Relaxed structures: TaAl3

In TaAl3, every Ta atom was replaced by Nb or W. Each began in the structure of TaAl3, and the atoms and the lattice relaxed within its symmetry.

TaAl3 (P4/mmm), relaxed in r2SCAN (VASP):
{"group": "P4/mmm", "cell": {"a": 2.782, "c": 8.479}, "sites": [["Al", "1a", 0, 0, 0], ["Al", "2h", 0.5, 0.5, 0.2521], ["Ta", "1b", 0, 0, 0.5]]}

TaAl3 (P4/mmm), relaxed in LDA (ABINIT):
{"group": "P4/mmm", "cell": {"a": 2.754, "c": 8.407}, "sites": [["Al", "1a", 0, 0, 0], ["Al", "2h", 0.5, 0.5, 0.2542], ["Ta", "1b", 0, 0, 0.5]]}

TaAl3 (P4/mmm), relaxed in OFR2 (VASP):
{"group": "P4/mmm", "cell": {"a": 2.776, "c": 8.459}, "sites": [["Al", "1a", 0, 0, 0], ["Al", "2h", 0.5, 0.5, 0.2527], ["Ta", "1b", 0, 0, 0.5]]}

TaAl3 (P4/mmm), relaxed in r2SCAN+rVV10 (VASP):
{"group": "P4/mmm", "cell": {"a": 2.778, "c": 8.468}, "sites": [["Al", "1a", 0, 0, 0], ["Al", "2h", 0.5, 0.5, 0.2518], ["Ta", "1b", 0, 0, 0.5]]}

TaAl3 (P4/mmm), relaxed in HSE06 (VASP):
{"group": "P4/mmm", "cell": {"a": 2.785, "c": 8.558}, "sites": [["Al", "1a", 0, 0, 0], ["Al", "2h", 0.5, 0.5, 0.2561], ["Ta", "1b", 0, 0, 0.5]]}

TaAl3 (P4/mmm), relaxed in WC (SIESTA):
{"group": "P4/mmm", "cell": {"a": 2.784, "c": 8.495}, "sites": [["Al", "1a", 0, 0, 0], ["Al", "2h", 0.5, 0.5, 0.2534], ["Ta", "1b", 0, 0, 0.5]]}

NbAl3 (P4/mmm), relaxed in r2SCAN (VASP):
{"group": "P4/mmm", "cell": {"a": 2.781, "c": 8.481}, "sites": [["Al", "1a", 0, 0, 0], ["Al", "2h", 0.5, 0.5, 0.2509], ["Nb", "1b", 0, 0, 0.5]]}

NbAl3 (P4/mmm), relaxed in PBEsol (VASP):
{"group": "P4/mmm", "cell": {"a": 2.779, "c": 8.48}, "sites": [["Al", "1a", 0, 0, 0], ["Al", "2h", 0.5, 0.5, 0.2534], ["Nb", "1b", 0, 0, 0.5]]}

NbAl3 (P4/mmm), relaxed in LDA (ABINIT):
{"group": "P4/mmm", "cell": {"a": 2.758, "c": 8.409}, "sites": [["Al", "1a", 0, 0, 0], ["Al", "2h", 0.5, 0.5, 0.253], ["Nb", "1b", 0, 0, 0.5]]}

NbAl3 (P4/mmm), relaxed in OFR2 (VASP):
{"group": "P4/mmm", "cell": {"a": 2.775, "c": 8.461}, "sites": [["Al", "1a", 0, 0, 0], ["Al", "2h", 0.5, 0.5, 0.2517], ["Nb", "1b", 0, 0, 0.5]]}

NbAl3 (P4/mmm), relaxed in r2SCAN+rVV10 (VASP):
{"group": "P4/mmm", "cell": {"a": 2.784, "c": 8.478}, "sites": [["Al", "1a", 0, 0, 0], ["Al", "2h", 0.5, 0.5, 0.2502], ["Nb", "1b", 0, 0, 0.5]]}

NbAl3 (P4/mmm), relaxed in HSE06 (VASP):
{"group": "P4/mmm", "cell": {"a": 2.782, "c": 8.565}, "sites": [["Al", "1a", 0, 0, 0], ["Al", "2h", 0.5, 0.5, 0.2556], ["Nb", "1b", 0, 0, 0.5]]}

NbAl3 (P4/mmm), relaxed in WC (SIESTA):
{"group": "P4/mmm", "cell": {"a": 2.785, "c": 8.5}, "sites": [["Al", "1a", 0, 0, 0], ["Al", "2h", 0.5, 0.5, 0.2524], ["Nb", "1b", 0, 0, 0.5]]}

WAl3 (P4/mmm), unstable to distortion according to a learned potential, relaxed in r2SCAN (VASP):
{"group": "P4/mmm", "cell": {"a": 2.744, "c": 8.251}, "sites": [["Al", "1a", 0, 0, 0], ["Al", "2h", 0.5, 0.5, 0.2538], ["W", "1b", 0, 0, 0.5]]}

WAl3 (P4/mmm), unstable to distortion according to a learned potential, relaxed in PBEsol (VASP):
{"group": "P4/mmm", "cell": {"a": 2.744, "c": 8.269}, "sites": [["Al", "1a", 0, 0, 0], ["Al", "2h", 0.5, 0.5, 0.2558], ["W", "1b", 0, 0, 0.5]]}

WAl3 (P4/mmm), unstable to distortion according to a learned potential, relaxed in OFR2 (VASP):
{"group": "P4/mmm", "cell": {"a": 2.738, "c": 8.238}, "sites": [["Al", "1a", 0, 0, 0], ["Al", "2h", 0.5, 0.5, 0.2547], ["W", "1b", 0, 0, 0.5]]}

WAl3 (P4/mmm), unstable to distortion according to a learned potential, relaxed in r2SCAN+rVV10 (VASP):
{"group": "P4/mmm", "cell": {"a": 2.734, "c": 8.237}, "sites": [["Al", "1a", 0, 0, 0], ["Al", "2h", 0.5, 0.5, 0.2538], ["W", "1b", 0, 0, 0.5]]}

WAl3 (P4/mmm), unstable to distortion according to a learned potential, relaxed in WC (SIESTA):
{"group": "P4/mmm", "cell": {"a": 2.749, "c": 8.291}, "sites": [["Al", "1a", 0, 0, 0], ["Al", "2h", 0.5, 0.5, 0.2548], ["W", "1b", 0, 0, 0.5]]}
